Relaxed structures: Be2GeSiAs4

In Be2GeSiAs4, one As atom in 16 was replaced by S or Te. All runs used one cell of 32 atoms, in which the atoms and the lattice relaxed.

S substituting for As in Be2GeSiAs4 (I-4), 1 in 16, relaxed in r2SCAN (VASP):
32
Lattice="5.3507 -5.3586 -0.0009 -5.3902 -5.3981 -0.0338 -0.0529 -5.4134 -10.7125" pbc="T T T"
Be -2.751 -8.186 -10.709
Be 2.616 -8.102 -10.707
S -1.547 -9.608 -9.496
As 1.382 -12.098 -9.398
As 3.846 -9.462 -9.395
As 1.466 -6.666 -9.424
Be -2.707 -10.768 -8.126
Ge -0.026 -8.021 -8.056
Ge -0.079 -13.483 -8.05
Be 2.606 -10.757 -8.031
As -1.431 -11.978 -6.714
As -3.997 -9.567 -6.723
As 1.32 -9.524 -6.67
As -1.437 -6.592 -6.656
Be -0.061 -10.762 -5.374
Si -2.724 -8.091 -5.373
Si 2.636 -8.052 -5.378
Be -0.011 -5.383 -5.378
As -4.198 -6.788 -4.069
As 1.174 -6.763 -4.051
As -1.223 -3.987 -4.068
As -1.281 -9.405 -4.037
Be -0.034 -8.081 -2.709
Ge -2.712 -5.388 -2.736
Be -0.027 -2.691 -2.668
Ge 2.628 -5.403 -2.642
As -1.361 -6.873 -1.362
As 1.273 -9.289 -1.35
As 4.035 -6.858 -1.269
As 1.248 -3.911 -1.273
Si -5.383 -5.393 -0.035
Si -0.068 -5.433 -0.031

S substituting for As in Be2GeSiAs4 (I-4), 1 in 16, relaxed in PBEsol (GPAW):
32
Lattice="5.3414 -5.3475 -0.0011 -5.3807 -5.3868 -0.0297 -0.0485 -5.3984 -10.678" pbc="T T T"
Be -2.729 -8.175 -10.654
Be 2.618 -8.083 -10.676
As 1.402 -12.074 -9.363
S -1.534 -9.564 -9.445
As 3.828 -9.441 -9.366
As 1.488 -6.647 -9.396
Be -2.691 -10.731 -8.101
Ge -0.077 -13.454 -8.016
Be 2.602 -10.734 -8.007
Ge -0.028 -8.003 -8.041
As -1.429 -11.932 -6.688
As -3.987 -9.566 -6.696
As 1.31 -9.522 -6.652
As -1.437 -6.568 -6.635
Be -0.064 -10.737 -5.351
Si 2.624 -8.033 -5.368
Be -0.011 -5.374 -5.368
Si -2.719 -8.076 -5.35
As -4.208 -6.772 -4.054
As -1.207 -3.976 -4.066
As -1.264 -9.385 -4.01
As 1.153 -6.748 -4.039
Be -0.03 -8.06 -2.69
Ge -2.708 -5.372 -2.732
Be -0.03 -2.685 -2.662
Ge 2.62 -5.396 -2.63
As -1.363 -6.866 -1.355
As 1.28 -9.251 -1.338
As 4.026 -6.862 -1.261
As 1.246 -3.885 -1.27
Si -5.371 -5.382 -0.034
Si -0.06 -5.422 -0.028

Te substituting for As in Be2GeSiAs4 (I-4), 1 in 16, relaxed in r2SCAN (VASP):
32
Lattice="5.4283 -5.4236 -0.0035 -5.4087 -5.404 0.0047 0.0181 -5.4126 -10.7807" pbc="T T T"
Si 0.031 -16.229 -10.777
Be -2.663 -13.539 -10.777
As 1.518 -12.153 -9.453
Te -1.437 -9.5 -9.461
As 3.964 -9.518 -9.471
As 1.51 -6.721 -9.5
Ge 0.018 -13.541 -8.079
Be 2.743 -10.815 -8.103
Be -2.783 -10.912 -7.985
Ge 0.141 -7.99 -7.912
As -1.373 -12.075 -6.688
As 1.476 -9.656 -6.674
As -4.032 -9.588 -6.682
As -1.441 -6.566 -6.666
Be 0.031 -10.844 -5.39
Si 2.748 -8.152 -5.365
Si -2.711 -8.1 -5.387
Be -0.009 -5.395 -5.354
As -1.21 -9.429 -4.116
As 1.249 -6.816 -4.088
As -4.185 -6.809 -4.049
As -1.21 -4.012 -4.025
Be 0.008 -8.133 -2.739
Ge -2.705 -5.411 -2.692
Ge 2.735 -5.411 -2.74
Be 0.006 -2.703 -2.666
As 1.302 -9.357 -1.354
As -1.311 -6.927 -1.36
As 4.114 -6.871 -1.339
As 1.357 -3.94 -1.346
Be 2.624 -8.03 -0.114
Si 0.118 -5.525 -0.121

Te substituting for As in Be2GeSiAs4 (I-4), 1 in 16, relaxed in PBEsol (GPAW):
32
Lattice="5.4112 -5.4066 -0.0043 -5.399 -5.3944 0.0067 0.0171 -5.3982 -10.754" pbc="T T T"
As 1.526 -6.698 -9.483
As 1.525 -12.122 -9.42
Te -1.45 -9.481 -9.432
As 3.933 -9.492 -9.446
Ge 0.01 -13.506 -8.056
Be 2.729 -10.785 -8.081
Be -2.777 -10.881 -7.967
Ge 0.141 -7.965 -7.905
As -1.377 -12.028 -6.669
As -4.028 -9.584 -6.662
As 1.455 -9.636 -6.658
As -1.432 -6.545 -6.649
Be 0.021 -10.815 -5.377
Si -2.706 -8.088 -5.373
Si 2.731 -8.122 -5.352
Be -0.008 -5.384 -5.342
As -1.196 -9.409 -4.101
As 1.223 -6.797 -4.071
As -4.192 -6.793 -4.042
As -1.195 -4.002 -4.021
Be 0.003 -8.112 -2.727
Ge -2.701 -5.397 -2.687
Ge 2.724 -5.398 -2.73
Be 0.005 -2.694 -2.665
As -1.317 -6.928 -1.355
As 1.292 -9.318 -1.349
As 4.101 -6.871 -1.335
As 1.348 -3.911 -1.343
Be 2.618 -8.015 -0.103
Si 0.117 -5.515 -0.122
Si 0.004 -10.789 0.002
Be 2.718 -2.715 -0.003
